Relaxed structures: BiSb3Se2Te4

In BiSb3Se2Te4, every Sb atom was replaced by P or As. Each began in the structure of BiSb3Se2Te4, and the atoms and the lattice relaxed within its symmetry.

BiSb3Se2Te4 (Imm2), unstable to distortion according to a learned potential, relaxed in PBEsol (VASP):
{"group": "Imm2", "cell": {"a": 4.233, "b": 6.266, "c": 22.043}, "sites": [["Bi", "2b", 0, 0.5, 0.0922], ["Sb", "2b", 0, 0.5, 0.3075], ["Sb", "2b", 0, 0.5, 0.6949], ["Sb", "2b", 0, 0.5, 0.9049], ["Se", "2a", 0, 0, 0.4968], ["Se", "2b", 0, 0.5, 0.5002], ["Te", "2a", 0, 0, 0.0983], ["Te", "2a", 0, 0, 0.3051], ["Te", "2a", 0, 0, 0.6968], ["Te", "2a", 0, 0, 0.9033]]}

BiAs3Se2Te4 (Imm2), held on the lattice of BiSb3Se2Te4, relaxed in PBEsol (VASP):
{"group": "Imm2", "cell": {"a": 4.233, "b": 6.266, "c": 22.043}, "sites": [["As", "2b", 0, 0.5, 0.3144], ["As", "2b", 0, 0.5, 0.6912], ["As", "2b", 0, 0.5, 0.8975], ["Bi", "2b", 0, 0.5, 0.0903], ["Se", "2a", 0, 0, 0.4935], ["Se", "2b", 0, 0.5, 0.5022], ["Te", "2a", 0, 0, 0.1062], ["Te", "2a", 0, 0, 0.3126], ["Te", "2a", 0, 0, 0.6947], ["Te", "2a", 0, 0, 0.8976]]}
